Trigonal SnHfSi2O8 from first principles

SnHfSi2O8 was derived from SnGeSi2O8 (P3m1; itself made from SiO2 by substitution) by replacing Ge by Hf.

We optimised the atoms and lattice with plane-wave PBEsol in our DFT code, keeping the symmetry. We then ran the hybrid PBE0@PBE (GPAW) on the result. For comparison we relaxed it with the machine-learned potential MACE-MPA-0+D3(BJ).

Computing times, on virtual CPUs of a shared Intel Xeon (Granite Rapids) server
Method | k-points | One run
PBEsol (our DFT code) | 6×6×3 | 87 s on 1 CPU
revTPSS (VASP) | 6×6×3 | not given
PBE0@PBE (GPAW) | 3×3×2 | not given
MACE-MPA-0+D3(BJ) | n/a | under 1 s on 1 CPU
One run is the wall time to compute the 12-atom cell from scratch, at fixed geometry with those k-points, plus any analysis of its bands, orbitals and charges, which differs between methods.

A machine-learned potential finds that this structure, once disturbed, distorts and gains at least 117 meV per atom.

The crystal is trigonal (P3m1). Its primitive cell in extended XYZ format, in Å:
12
Lattice="5.5279 0 0 -2.764 4.7873 0 0 0 10.0337" pbc="T T T"
O 1.383 0.798 10.016
O 2.764 3.191 5.045
O 4.145 0.798 5.045
O 4.145 0.798 10.016
O 0 0 7.116
O 2.764 1.596 2.944
O 1.382 0.798 5.045
O 2.764 3.191 10.016
Si 2.764 1.596 4.55
Si 0 0 5.494
Hf 2.764 1.596 0.953
Sn 0 0 9.013

Hf has 4 O at 1.87 to 1.99 Å; Si has 4 O at 1.61 to 1.67 Å; Sn has 4 O at 1.89 to 1.90 Å.

At 0 K, MACE-MPA-0+D3(BJ) finds it unstable, with imaginary vibration at the zone centre (down to 213i cm⁻¹).

Property | Method and value
Band gap (eV) | PBEsol gives 3.08, PBE0@PBE gives 5.57
Formation energy (eV/atom) | PBEsol gives −2.398, MACE-MPA-0+D3(BJ) gives −2.520
Volume per atom (Å³) | PBEsol gives 22.13, MACE-MPA-0+D3(BJ) gives 22.30
Harmonic-mean electron mass (m_e) | PBEsol gives 1.083
Harmonic-mean hole mass (m_e) | PBEsol gives 2.31

In PBEsol the gap is direct; the valence edge is mainly O p.